Relaxed structures: WMoS2Se2

In WMoS2Se2, every Mo atom was replaced by Ti or Sn. Each began in the structure of WMoS2Se2, and the atoms and the lattice relaxed within its symmetry.

WSnS2Se2 (Cm), relaxed in PBE+D3(BJ) (VASP):
{"group": "Cm", "cell": {"a": 11.918, "b": 3.432, "c": 6.508, "beta": 101.17}, "sites": [["S", "2a", 0.1356, 0.5, 0.2575], ["S", "2a", 0.368, 0, 0.1537], ["Se", "2a", 0.1368, 0, 0.6798], ["Se", "2a", 0.3627, 0.5, 0.5906], ["Sn", "2a", 0.0078, 0, 0.0077], ["W", "2a", 0.4952, 0, 0.4793]]}
